Monoclinic In2B4AsPSb4 from first principles

This crystal was modelled from InAl2PSb2 (P3m1; itself made from AlSb by substitution) by replacing 50% of the P by As in an ordered pattern, then replacing Al by B.

r2SCAN: meta-GGA DFT (VASP), gave the structure
PBEsol: plane-wave DFT (VASP), relaxed for itself
PET-OMAD-S: machine-learned potential, relaxed for itself

Computing times, on virtual CPUs of a shared Intel Xeon server
Method | k-points | One run
r2SCAN (VASP) | 8×5×8 | not given
r2SCAN (GPAW) | 8×5×8 | 49 min on 8 CPUs
PBEsol (VASP) | 8×5×8 | not given
HSE06 (VASP) | 4×3×4 | not given
PET-OMAD-S | n/a | under 1 s on 1 CPU
One run is the wall time to compute the 12-atom cell from scratch, at fixed geometry with those k-points, plus any analysis of its bands, orbitals and charges, which differs between methods.

An atom moved by 1.6 Å as the cell relaxed, so its bonds may not be those that it was built with. The cell's proportions changed by 52% as it relaxed. The formation energy's elemental references include orthorhombic P. The density of states is a broadened average over interpolated bands, and can be 20% or more from the value at the Fermi level itself.

data_In2B4AsPSb4
_symmetry_space_group_name_H-M 'Cm'
_symmetry_Int_Tables_number 8
_cell_length_a 24.865
_cell_length_b 3.405
_cell_length_c 5.951
_cell_angle_alpha 90
_cell_angle_beta 94.69
_cell_angle_gamma 90
loop_
_atom_site_label
_atom_site_fract_x
_atom_site_fract_y
_atom_site_fract_z
B1 0.3116 0 0.5902
B2 0.8134 0 0.0963
B3 0.6812 0 0.3685
B4 0.183 0 0.8886
As1 0.6556 0 0.7046
P1 0.1581 0 0.2004
In1 0.0485 0 0.1636
In2 0.5433 0 0.6646
Sb1 0.402 0 0.6022
Sb2 0.9034 0 0.1484
Sb3 0.7737 0 0.4097
Sb4 0.2763 0 0.9129

Formation energy (eV/atom): r2SCAN gives 0.214, PBEsol gives 0.253, PET-OMAD-S gives 0.247
Volume per atom (Å³): r2SCAN gives 20.93, PBEsol gives 20.35, PET-OMAD-S gives 20.25
Bulk modulus (GPa): PET-OMAD-S gives 54
Density of states within 0.4 eV of E_F (states/eV per atom): r2SCAN gives 0.26, PBEsol gives 0.29

It has no band gap in r2SCAN.

At 0 K, PET-OMAD-S finds no imaginary vibration in a supercell of 24 atoms. In r2SCAN it is unstable against its elements.